Relaxed structures: AgCuAl2

Films of AgCuAl2 with (110) faces were cut to different thicknesses. Each has the bulk's composition, and bare surfaces. Indices refer to the conventional cell of the ordered crystal (Pmmm). On the tetragonal axes of the simpler crystal in which Cu and Ag aren't told apart, (110) is of the type {110}. The in-plane lattice was held at the bulk's, and all atoms relaxed.

AgCuAl2 (Pmmm), relaxed in PBEsol:
{"group": "Pmmm", "cell": {"a": 2.773, "b": 3.058, "c": 6.904}, "sites": [["Ag", "1h", 0.5, 0.5, 0.5], ["Al", "2q", 0, 0, 0.2235], ["Cu", "1f", 0.5, 0.5, 0]]}

The (110) surface of AgCuAl2 (Pmmm), 4.1 Å film, relaxed in PBEsol:
8
Lattice="6.9019 0 0 0 4.129 0 0 0 15.0447" pbc="T T F"
Cu 0 0.24 6.429
Al 1.444 2.305 6.495
Al 5.458 2.305 6.495
Ag 3.451 0.24 6.571
Al 1.444 0.24 8.55
Al 5.458 0.24 8.55
Ag 3.451 2.305 8.474
Cu 0 2.305 8.615

The (110) surface of AgCuAl2 (Pmmm), 6.1 Å film, relaxed in PBEsol:
12
Lattice="6.9019 0 0 0 4.129 0 0 0 17.0893" pbc="T T F"
Al 1.477 2.385 6.418
Al 5.425 2.385 6.418
Ag 3.451 0.32 6.509
Cu 0 0.32 6.571
Al 1.556 0.32 8.545
Al 5.345 0.32 8.545
Cu 0 2.385 8.545
Ag 3.451 2.385 8.545
Cu 0 0.32 10.519
Ag 3.451 0.32 10.58
Al 1.477 2.385 10.671
Al 5.425 2.385 10.671

The (110) surface of AgCuAl2 (Pmmm), 8.2 Å film, relaxed in PBEsol:
16
Lattice="6.9019 0 0 0 4.129 0 0 0 19.134" pbc="T T F"
Al 1.488 2.465 6.402
Al 5.414 2.465 6.402
Ag 3.451 0.4 6.473
Cu 0 0.4 6.561
Al 1.564 0.4 8.508
Al 5.338 0.4 8.508
Ag 3.451 2.465 8.523
Cu 0 2.465 8.582
Cu 0 0.4 10.552
Ag 3.451 0.4 10.611
Al 1.564 2.465 10.626
Al 5.338 2.465 10.626
Cu 0 2.465 12.573
Al 1.488 0.4 12.732
Al 5.414 0.4 12.732
Ag 3.451 2.465 12.661

The (110) surface of AgCuAl2 (Pmmm), 10.2 Å film, relaxed in PBEsol:
20
Lattice="6.9019 0 0 0 4.129 0 0 0 21.1787" pbc="T T F"
Al 1.48 2.543 6.382
Al 5.422 2.543 6.382
Ag 3.451 0.478 6.493
Cu 0 0.478 6.563
Al 1.553 0.479 8.515
Al 5.349 0.479 8.515
Ag 3.451 2.543 8.522
Cu 0 2.543 8.572
Cu 0 0.48 10.589
Ag 3.451 0.48 10.589
Al 1.55 2.545 10.589
Al 5.352 2.545 10.589
Cu 0 2.546 12.607
Al 1.553 0.482 12.664
Al 5.349 0.482 12.664
Ag 3.451 2.546 12.656
Cu 0 0.482 14.616
Ag 3.451 0.482 14.686
Al 1.48 2.547 14.796
Al 5.422 2.547 14.796
